Relaxed structures: MgCdZn2O4

Biaxial strain was applied to MgCdZn2O4 in the (100) plane. Positive strain is tensile. Indices refer to the conventional cell of the ordered crystal (Pm). The atoms and the rest of the lattice relaxed, so that the only stress is the imposed one.

MgCdZn2O4 (Pm), +1% biaxial strain in the (100) plane, relaxed in PBE (VASP):
{"group": "Pm", "cell": {"a": 4.661, "b": 3.378, "c": 6.814, "beta": 90.02}, "sites": [["Cd", "1b", 0.4945, 0.5, 0.2495], ["Mg", "1a", 0.0037, 0, 0.5122], ["O", "1a", 0.7412, 0, 0.7473], ["O", "1a", 0.8039, 0, 0.253], ["O", "1b", 0.2304, 0.5, 0.5204], ["O", "1b", 0.2321, 0.5, 0.9788], ["Zn", "1a", 0.9944, 0, 0.9895], ["Zn", "1b", 0.5001, 0.5, 0.7492]]}

MgCdZn2O4 (Pm), +2% biaxial strain in the (100) plane, relaxed in PBE (VASP):
{"group": "Pm", "cell": {"a": 4.584, "b": 3.411, "c": 6.881, "beta": 90.02}, "sites": [["Cd", "1b", 0.494, 0.5, 0.2493], ["Mg", "1a", 0.0039, 0, 0.5122], ["O", "1a", 0.741, 0, 0.7474], ["O", "1a", 0.8053, 0, 0.2529], ["O", "1b", 0.2302, 0.5, 0.5203], ["O", "1b", 0.2316, 0.5, 0.9789], ["Zn", "1a", 0.994, 0, 0.9895], ["Zn", "1b", 0.5002, 0.5, 0.7494]]}

MgCdZn2O4 (Pm), +3% biaxial strain in the (100) plane, relaxed in PBE (VASP):
{"group": "Pm", "cell": {"a": 4.504, "b": 3.445, "c": 6.949, "beta": 90.01}, "sites": [["Cd", "1b", 0.4934, 0.5, 0.2491], ["Mg", "1a", 0.0041, 0, 0.5122], ["O", "1a", 0.7408, 0, 0.7476], ["O", "1a", 0.8069, 0, 0.2529], ["O", "1b", 0.23, 0.5, 0.5202], ["O", "1b", 0.231, 0.5, 0.9791], ["Zn", "1a", 0.9936, 0, 0.9894], ["Zn", "1b", 0.5003, 0.5, 0.7495]]}

MgCdZn2O4 (Pm), +3% biaxial strain in the (100) plane, other dimensions held, relaxed in PBE (VASP):
{"group": "Pm", "cell": {"a": 4.735, "b": 3.445, "c": 6.949, "beta": 90.03}, "sites": [["Cd", "1b", 0.4961, 0.5, 0.2491], ["Mg", "1a", 0.004, 0, 0.5118], ["O", "1a", 0.7415, 0, 0.7478], ["O", "1a", 0.8021, 0, 0.2526], ["O", "1b", 0.2315, 0.5, 0.5198], ["O", "1b", 0.2322, 0.5, 0.9795], ["Zn", "1a", 0.9946, 0, 0.99], ["Zn", "1b", 0.4981, 0.5, 0.7494]]}
